Relaxed structures: EuIrSn2

Films of EuIrSn2 with (010) faces were cut to different thicknesses. Each has the bulk's composition, and bare surfaces. The in-plane lattice was held at the bulk's, and all atoms relaxed.

The (010) surface of EuIrSn2 (Cmcm), 5.5 Å film, spin-polarized, relaxed in PBEsol:
8
Lattice="7.4764 0 0 0 4.3515 0 0 0 16.9945" pbc="T T F"
Eu 5.607 0 6.699
Sn 0.358 2.176 7.305
Sn 3.38 2.176 7.305
Ir 1.869 0 8.026
Ir 5.607 2.176 8.969
Sn 4.096 0 9.689
Sn 7.118 0 9.689
Eu 1.869 2.176 10.295

The (010) surface of EuIrSn2 (Cmcm), 11.0 Å film, spin-polarized, relaxed in PBEsol:
16
Lattice="7.4764 0 0 0 4.3515 0 0 0 22.4787" pbc="T T F"
Eu 5.607 0 6.724
Sn 0.385 2.176 7.338
Sn 3.353 2.176 7.338
Ir 1.869 0 8.119
Ir 5.607 2.176 9.01
Sn 4.076 0 9.667
Sn 7.138 0 9.667
Eu 1.869 2.176 10.505
Eu 5.607 2.176 11.973
Sn 0.338 0 12.811
Sn 3.4 0 12.811
Ir 1.869 2.176 13.469
Ir 5.607 0 14.36
Sn 4.123 2.176 15.14
Sn 7.092 2.176 15.14
Eu 1.869 0 15.755

The (010) surface of EuIrSn2 (Cmcm), 16.5 Å film, spin-polarized, relaxed in PBEsol:
24
Lattice="7.4764 0 0 0 4.3515 0 0 0 27.9628" pbc="T T F"
Eu 5.607 0 6.709
Sn 0.383 2.176 7.334
Sn 3.355 2.176 7.334
Ir 1.869 0 8.1
Ir 5.607 2.176 9.011
Sn 4.077 0 9.665
Sn 7.137 0 9.665
Eu 1.869 2.176 10.488
Eu 5.607 2.176 11.977
Sn 0.353 0 12.828
Sn 3.385 0 12.828
Ir 1.869 2.176 13.558
Ir 5.607 0 14.405
Sn 4.091 2.176 15.135
Sn 7.123 2.176 15.135
Eu 1.869 0 15.986
Eu 5.607 0 17.475
Sn 0.339 2.176 18.298
Sn 3.399 2.176 18.298
Ir 1.869 0 18.952
Ir 5.607 2.176 19.863
Sn 4.121 0 20.629
Sn 7.093 0 20.629
Eu 1.869 2.176 21.254
